Hexagonal ScTaNi4Ga2 from first principles

ScTaNi4Ga2 was built from ScZrNi4Ga2 (P-6m2) by replacing Zr by Ta.

How was it computed?
Structure relaxed by r2SCAN in our DFT code. Relaxed separately: the hybrid HSE06 (our DFT code), the machine-learned potential MACE-MPA-0 and the hybrid HISS (our DFT code).

Computing times, on virtual CPUs of a shared AMD EPYC server
Method | k-points | One run
r2SCAN (our DFT code) | 11×11×5 | 56 s on 1 CPU
r2SCAN (GPAW) | 11×11×5 | not given
r2SCAN (our DFT code, second run) | 11×11×5 | 35 s on 1 CPU
HSE06 (our DFT code) | 9×9×4 | 47 s on 6 CPUs
HISS (our DFT code) | 9×9×4 | 47 s on 6 CPUs
MACE-MPA-0 | n/a | under 1 s on 1 CPU
PBEsol+DMFT (w2dynamics) | 14×14×6 | not given
One run is the wall time to compute the 8-atom cell from scratch, at fixed geometry with those k-points, plus any analysis of its bands, orbitals and charges, which differs between methods. DMFT's k-points and times are for primitive cells, which can have fewer atoms, and one run covers its bands and all the iterations of its loop.

The properties listed below are for a state with no moment on Ni. HSE06 tends to make a metal's bands too wide and its moments too large, so a GGA is often nearer to measurement. HISS tends to make a metal's bands too wide and its moments too large, so a GGA is often nearer to measurement. HISS is a doubly range-separated hybrid on PBE, with exact exchange only at middle range. The density of states is a broadened average over interpolated bands, and can be 20% or more from the value at the Fermi level itself.

What does the calculation predict?
Property | r2SCAN | HSE06 | MACE-MPA-0 | HISS
Formation energy (eV/atom) | −0.500 | −0.511 | −0.497 | n/a
Volume per atom (Å³) | 13.77 | 13.80 | 14.10 | 13.63
Bulk modulus (GPa) | n/a | n/a | 152 | n/a
Density of states at E_F (states/eV per atom) | 0.55 | 0.48 | n/a | 0.45

It has no band gap in r2SCAN. It has none in HSE06 or HISS either. Dynamical mean-field theory (PBEsol+DMFT in w2dynamics; U = 8.5 eV and J = 0.93 eV on Ni d) describes the paramagnet at 600 K. Such results depend on U and J. The paramagnet is a Fermi liquid. It has a mass enhancement of 1.1 and no large unscreened d moment.

What is known of its stability?
At 0 K, MACE-MPA-0 finds no imaginary vibration in a supercell of 32 atoms.

Where are the atoms?
The crystal is hexagonal (P-6m2). Its primitive cell in fractional coordinates:
a, b, c = 4.015, 4.015, 7.89 Å; α, β, γ = 90°, 90°, 120°
Sc 0 0 0
Ni 0 0 0.3453
Ni 0 0 0.6547
Ni 0.3333 0.6667 0.1762
Ni 0.3333 0.6667 0.8238
Ga 0.6667 0.3333 0.2509
Ga 0.6667 0.3333 0.7491
Ta 0.3333 0.6667 0.5